Computed properties of BaIr2Pd (R3m)

This crystal was derived from BaIr2Ni (R3m) by replacing Ni by Pd.

Method
We optimised the atoms and lattice with plane-wave r2SCAN in our DFT code, keeping the symmetry. For comparison we relaxed it with the hybrid HSE06 (our DFT code), PBEsol (our DFT code) and the machine-learned potential MACE-MPA-0.

Computing times, on virtual CPUs of a shared AMD EPYC server
Method | k-points | One run
r2SCAN (our DFT code) | 10×10×10 | 89 s on 1 CPU
PBEsol (our DFT code) | 10×10×10 | 65 s on 1 CPU
MVS (VASP) | 10×10×10 | not given
r2SCAN+rVV10 (our DFT code) | 10×10×10 | 1.7 min on 2 CPUs
HSE06 (our DFT code) | 8×8×8 | 72 s on 6 CPUs
HISS (our DFT code) | 8×8×8 | 73 s on 6 CPUs
MACE-MPA-0 | n/a | under 1 s on 1 CPU
One run is the wall time to compute the 4-atom cell from scratch, at fixed geometry with those k-points, plus any analysis of its bands, orbitals and charges, which differs between methods.

HSE06 tends to make a metal's bands too wide and its moments too large, so a GGA is often nearer to measurement. The density of states is a broadened average over interpolated bands, and can be 20% or more from the value at the Fermi level itself.

Properties
Formation energy (eV/atom): r2SCAN gives −0.217, HSE06 gives −0.171, PBEsol gives −0.099, MACE-MPA-0 gives −0.160
Volume per atom (Å³): r2SCAN gives 23.27, HSE06 gives 22.98, PBEsol gives 22.66, MACE-MPA-0 gives 24.11
Bulk modulus (GPa): PBEsol gives 92, MACE-MPA-0 gives 76
Density of states at E_F (states/eV per atom): r2SCAN gives 1.02, HSE06 gives 0.76, PBEsol gives 1.06
Shear modulus (GPa): PBEsol gives 37, MACE-MPA-0 gives 30
Highest phonon at Γ (cm⁻¹): r2SCAN gives 184, PBEsol gives 193, MACE-MPA-0 gives 126

It has no band gap in r2SCAN, and the states at the Fermi level are mainly Ir d. It has none in HSE06 or HISS either.

Stability
At 0 K, r2SCAN finds no imaginary vibration at the zone centre.

Structure
data_BaIr2Pd
_symmetry_space_group_name_H-M 'R3m'
_symmetry_Int_Tables_number 160
_cell_length_a 4.37
_cell_length_b 4.37
_cell_length_c 16.888
_cell_angle_alpha 90
_cell_angle_beta 90
_cell_angle_gamma 120
loop_
_atom_site_label
_atom_site_fract_x
_atom_site_fract_y
_atom_site_fract_z
Pd1 0 0 0.8009
Ba1 0 0 0.9998
Ir1 0 0 0.5199
Ir2 0 0 0.1911